Crystal record: Sr5Co2TaO10 (P1)

The starting structure is that of Sr5Ni2BiO10 (I4/mmm), with Ni replaced by Co, and Bi replaced by Ta.

Method
VASP relaxed the atoms and the lattice in PBE+U, with PBE PAW potentials (O, Co, Sr_sv, Ta_pv), a 520 eV cutoff, Gaussian smearing of 0.05 eV, U = 3.32 eV on Co d and 4×4×4 k-points along the computed cell's own vectors. r2SCAN was run once at that geometry, with no U, from the same starting spins. The spins are collinear and spin–orbit coupling is left out, so no moment has an orbital part. An atom's moment is the part within a sphere round it, so the atoms' moments needn't add up to the cell's. In a test, such moments on V to Ni lay typically 0.2 to 0.4 μB from measured ordered moments. In a test, a search of spin orders like the one below ended with antiparallel spins for three in four known antiferromagnets, and with parallel ones for seven in eight ferromagnets.

Computing times, on virtual CPUs of a shared Intel Xeon server
Method | k-points | Work | Runs | Total CPU time
PBE+U (VASP) | 4×4×4 | 1 cell of 18 atoms, relaxed | 76 | 92 h
r2SCAN (VASP) | 4×4×4 | 1 cell of 18 atoms, fixed geometry | 1 | 7.4 h
A total includes any relaxation, mostly from another method's geometry, and further runs for band edges, spin states, other properties or references, whose cells and meshes can differ.

The PBE+U formation energy is against the pure elements, each relaxed by the same method but with no U on Co. It includes the fitted corrections of Wang et al. (2021) that the Materials Project uses: −0.687 eV for each O and −1.638 eV for each Co. In a test on known compounds, such values lay typically 0.05 eV per atom from measured enthalpies, and over 0.18 in one case of ten. It doesn't show whether the crystal is stable against other compounds.

Results
Property | Method and value
Net spin moment of the 18-atom cell | PBE+U gives 5.00 μB, r2SCAN gives 5.02 μB
Formation energy | PBE+U gives −2.764 eV/atom
Volume | PBE+U gives 15.32 Å³ per atom

In PBE+U the state given has parallel spins, and a gap at the computed k-points. Its spins started with sizes of 0.6 μB on Co. The crystal was first relaxed from a start with parallel spins, and one other pattern of signs was then tried at that geometry. The first state was taken further. The other had antiparallel spins that cancel, and lay 290 meV per atom of Co above it. An order that wasn't tried may lie lower. While the symmetry was kept, the lowest of these states had partly filled d levels and no gap. So it was relaxed again with no symmetry, which lets the d orbitals fill otherwise. That lowered it by 289 meV per atom, and gave the structure and values here. The orders weren't compared again. Any distortions of under 0.02 Å were then averaged out. The crystal started in the space group I4/mmm and ended in P1. That change may belong to this one state at 0 K, and need not be seen in a sample.

Structure
The crystal is triclinic, P1 (No. 1), with a = 5.484 Å, b = 5.486 Å, c = 9.939 Å, α = 105.8°, β = 105.7°, γ = 90.7°. These and the sites are of the conventional cell, and the computed one has 18 atoms.

Element | Site | Position | Spin moment in PBE+U (μB) | Spin moment in r2SCAN (μB)
O | 1a | 0.0006, 0.9988, 0.5015 | 0.03 | 0.07
O | 1a | 0.4878, 0.4821, 0.4952 | 0.03 | 0.07
O | 1a | 0.4840, 0.9947, 0.4986 | 0.01 | 0.05
O | 1a | 0.9942, 0.4836, 0.4982 | 0.01 | 0.04
O | 1a | 0.8721, 0.8809, 0.7448 | 0.04 | 0.07
O | 1a | 0.1156, 0.1277, 0.2488 | 0.11 | 0.13
O | 1a | 0.4937, 0.4895, 0.8347 | 0.00 | 0.00
O | 1a | 0.6463, 0.6430, 0.1790 | 0.00 | 0.00
O | 1a | 0.4866, 0.0941, 0.9981 | 0.00 | 0.00
O | 1a | 0.0978, 0.4882, 0.9979 | 0.00 | 0.00
Co | 1a | 0.2304, 0.2249, 0.4716 | 2.08 | 1.98
Co | 1a | 0.7559, 0.7508, 0.5243 | 2.54 | 2.48
Sr | 1a | 0.9411, 0.9375, 0.9959 | 0.01 | 0.01
Sr | 1a | 0.8258, 0.3248, 0.6879 | 0.00 | 0.00
Sr | 1a | 0.3349, 0.8208, 0.6873 | 0.00 | 0.00
Sr | 1a | 0.1387, 0.6415, 0.3096 | 0.00 | 0.00
Sr | 1a | 0.6517, 0.1370, 0.3082 | 0.00 | 0.00
Ta | 1a | 0.4368, 0.4339, 0.0018 | 0.00 | 0.00